Tetragonal Al2PAs from first principles

Al2PAs was modelled from In2PAs (I-42d; itself made from InAs by substitution) by replacing In by Al.

Structure relaxed by PBEsol in the program VASP. Also run on that structure: the hybrid HSE06 (VASP). Relaxed separately: the machine-learned potential PET-OMAD-S.

Computing times, on virtual CPUs of a shared Intel Xeon server
Method | k-points | One run
PBEsol (VASP) | 6×6×6 | 47 s on 1 CPU
r2SCAN (VASP) | 6×6×6 | 3.3 min on 1 CPU
HSE06 (VASP) | 3×3×3 | 3.6 min on 1 CPU
PET-OMAD-S | n/a | under 1 s on 1 CPU
One run is the wall time to compute the 8-atom cell from scratch, at fixed geometry with those k-points, plus any analysis of its bands, orbitals and charges, which differs between methods.

The formation energy's elemental references include orthorhombic P. The thermal expansion is from quasi-harmonic theory to first order, for the perfect crystal. Against 85 measured crystals, PBEsol's mean coefficient was typically 8% off in insulators and 12% in metals, mostly too low, and one time in ten a quarter off or more. The phonons were computed in supercells, with k-meshes of their own. The learned potential's expansion is only a rough guide: typically 10% off PBEsol's, and at times a third or more.

The crystal is tetragonal (I-42d). Its primitive cell in fractional coordinates:
a, b, c = 6.825, 6.825, 6.825 Å; α, β, γ = 131.78°, 131.78°, 70.57°
P 0 0 0
P 0.75 0.25 0.5
As 0.5 0.5 0
As 0.25 0.75 0.5
Al 0.637 0.125 0.012
Al 0.375 0.363 0.488
Al 0.113 0.625 0.988
Al 0.875 0.887 0.512

Property | Method and value
Band gap (eV) | PBEsol gives 1.36, HSE06 gives 2.17
Formation energy (eV/atom) | PBEsol gives −0.502, PET-OMAD-S gives −0.499
Volume per atom (Å³) | PBEsol gives 21.65, PET-OMAD-S gives 21.61
Mean linear thermal expansion coefficient at 300 K (10⁻⁶/K) | PBEsol gives 2.97, PET-OMAD-S gives 3.11

In PBEsol the gap is direct; the valence edge is mainly As p and P p.

At 0 K, PBEsol finds no imaginary vibration at the zone centre.